Relaxed structures: SrCa3SiGe

The Si and Ge atoms of SrCa3SiGe were arranged in different patterns on the sites that they share. All patterns used one cell of 24 atoms with 8 of these sites, and the atoms and the lattice relaxed.

SrCa3SiGe (Pm), relaxed in r2SCAN (VASP):
{"group": "Pm", "cell": {"a": 7.9, "b": 4.889, "c": 9.062, "beta": 90.02}, "sites": [["Ca", "1a", 0.3694, 0, 0.6701], ["Ca", "1a", 0.8693, 0, 0.3293], ["Ca", "1b", 0.0415, 0.5, 0.5741], ["Ca", "1b", 0.1688, 0.5, 0.1799], ["Ca", "1b", 0.5436, 0.5, 0.4266], ["Ca", "1b", 0.669, 0.5, 0.82], ["Ge", "1a", 0.2567, 0, 0.3565], ["Ge", "1b", 0.2794, 0.5, 0.8515], ["Si", "1a", 0.7563, 0, 0.6431], ["Si", "1b", 0.78, 0.5, 0.1485], ["Sr", "1a", 0.5006, 0, 0.0708], ["Sr", "1a", 0.9996, 0, 0.9297]]}

SrCa3SiGe (Pmc21), relaxed in r2SCAN (VASP):
{"group": "Pmc2_1", "cell": {"a": 4.889, "b": 9.061, "c": 7.899}, "sites": [["Ca", "2a", 0, 0.1703, 0.8694], ["Ca", "2b", 0.5, 0.073, 0.5421], ["Ca", "2b", 0.5, 0.3199, 0.169], ["Ge", "2b", 0.5, 0.3513, 0.7792], ["Si", "2a", 0, 0.1431, 0.256], ["Sr", "2a", 0, 0.429, 0.4998]]}

SrCa3SiGe (Pmc21), relaxed in PBEsol (VASP):
{"group": "Pmc2_1", "cell": {"a": 4.847, "b": 8.989, "c": 7.773}, "sites": [["Ca", "2a", 0, 0.071, 0.5416], ["Ca", "2a", 0, 0.3193, 0.1711], ["Ca", "2b", 0.5, 0.1708, 0.8678], ["Ge", "2a", 0, 0.3518, 0.7785], ["Si", "2b", 0.5, 0.1425, 0.2569], ["Sr", "2b", 0.5, 0.4302, 0.4996]]}

SrCa3SiGe (P1), relaxed in PBEsol (VASP):
24
Lattice="-4.8458 0.0015 -7.7766 4.8458 0.0013 -7.7766 4.846 -8.9896 0.0032" pbc="T T T"
Ca 2.428 -7.37 -12.986
Ca 2.434 -3.852 -11.993
Sr -0.006 -0.622 -11.659
Ca 4.847 -6.037 -10.627
Si 2.421 -7.662 -9.945
Si 7.27 -7.661 -9.943
Ge -0.002 -3.214 -9.775
Ge 4.847 -3.211 -9.78
Ca -2.424 -1.618 -9.098
Ca 2.424 -1.619 -9.104
Ca 2.412 -5.154 -8.099
Ca 7.28 -5.146 -8.098
Sr -0.006 -8.363 -7.772
Sr 4.852 -8.368 -7.775
Ca 0.005 -2.953 -6.742
Ca 4.841 -2.958 -6.745
Ge -2.423 -1.33 -6.051
Si 2.424 -1.326 -6.06
Si 0.001 -5.775 -5.882
Ge 4.846 -5.781 -5.889
Ca 2.418 -7.372 -5.208
Ca 2.412 -3.847 -4.219
Sr 0.006 -0.614 -3.883
Ca 4.845 -6.036 -2.859

SrCa3SiGe (Cm), relaxed in PBEsol (VASP):
{"group": "Cm", "cell": {"a": 15.551, "b": 9.693, "c": 11.883, "beta": 130.85}, "sites": [["Ca", "2a", 0.1515, 0.5, 0.6712], ["Ca", "2a", 0.1527, 0, 0.672], ["Ca", "2a", 0.2305, 0.5, 0.329], ["Ca", "2a", 0.2311, 0, 0.3294], ["Ca", "4b", 0.0048, 0.2494, 0.1805], ["Ca", "4b", 0.0749, 0.2496, 0.82], ["Ca", "4b", 0.2652, 0.2501, 0.5724], ["Ca", "4b", 0.4435, 0.2523, 0.4287], ["Ge", "2a", 0.0501, 0.5, 0.3576], ["Ge", "2a", 0.4427, 0, 0.6434], ["Ge", "4b", 0.1848, 0.2501, 0.1481], ["Si", "2a", 0.0504, 0, 0.3579], ["Si", "2a", 0.4431, 0.5, 0.6423], ["Si", "4b", 0.2866, 0.2503, 0.8524], ["Sr", "2a", 0.2849, 0.5, 0.0687], ["Sr", "2a", 0.2851, 0, 0.0693], ["Sr", "2a", 0.4648, 0.5, 0.9296], ["Sr", "2a", 0.4653, 0, 0.9311]]}
